Relaxed structures: Ir4NiCuGa2

One point defect at a time was put into Ir4NiCuGa2: Cu vacancy; Ni-on-Ga antisite (site 2 of 2). The perfect cell has 32 atoms. Its lattice was held, and the atoms relaxed.

A neutral Cu vacancy in Ir4NiCuGa2 (P4/mmm), 32-atom cell, spin-polarized, relaxed in PBEsol:
{"group": "I4/mmm", "cell": {"a": 8.401, "c": 11.887}, "sites": [["Cu", "2a", 0, 0, 0], ["Cu", "4c", 0, 0.5, 0], ["Ga", "4d", 0, 0.5, 0.25], ["Ga", "4e", 0, 0, 0.2528], ["Ga", "8h", 0.2472, 0.2472, 0.5], ["Ir", "16n", 0, 0.2486, 0.1262], ["Ir", "16n", 0, 0.2487, 0.374], ["Ni", "8f", 0.25, 0.25, 0.25]]}

A neutral Cu vacancy in Ir4NiCuGa2 (P4/mmm), 32-atom cell, spin-polarized, relaxed in r2SCAN (doubtful):
{"group": "I4/mmm", "cell": {"a": 8.431, "c": 11.943}, "sites": [["Cu", "2a", 0, 0, 0], ["Cu", "4c", 0, 0.5, 0], ["Ga", "4d", 0, 0.5, 0.25], ["Ga", "4e", 0, 0, 0.2531], ["Ga", "8h", 0.2466, 0.2466, 0.5], ["Ir", "16n", 0, 0.2487, 0.1257], ["Ir", "16n", 0, 0.2493, 0.3742], ["Ni", "8f", 0.25, 0.25, 0.25]]}

A neutral Ni-on-Ga antisite (site 2 of 2) in Ir4NiCuGa2 (P4/mmm), 32-atom cell, spin-polarized, relaxed in PBEsol:
{"group": "I4/mmm", "cell": {"a": 8.401, "c": 11.887}, "sites": [["Cu", "4d", 0, 0.5, 0.25], ["Cu", "4e", 0, 0, 0.2507], ["Ga", "2a", 0, 0, 0], ["Ga", "4c", 0, 0.5, 0], ["Ga", "8f", 0.25, 0.25, 0.25], ["Ir", "16n", 0, 0.2468, 0.3779], ["Ir", "16n", 0, 0.2502, 0.1233], ["Ni", "2b", 0, 0, 0.5], ["Ni", "8h", 0.2485, 0.2485, 0.5]]}

A neutral Ni-on-Ga antisite (site 2 of 2) in Ir4NiCuGa2 (P4/mmm), 32-atom cell, spin-polarized, relaxed in r2SCAN (doubtful):
{"group": "I4/mmm", "cell": {"a": 8.431, "c": 11.943}, "sites": [["Cu", "4d", 0, 0.5, 0.25], ["Cu", "4e", 0, 0, 0.2514], ["Ga", "2a", 0, 0, 0], ["Ga", "4c", 0, 0.5, 0], ["Ga", "8f", 0.25, 0.25, 0.25], ["Ir", "16n", 0, 0.2484, 0.3771], ["Ir", "16n", 0, 0.2499, 0.1234], ["Ni", "2b", 0, 0, 0.5], ["Ni", "8h", 0.2485, 0.2485, 0.5]]}
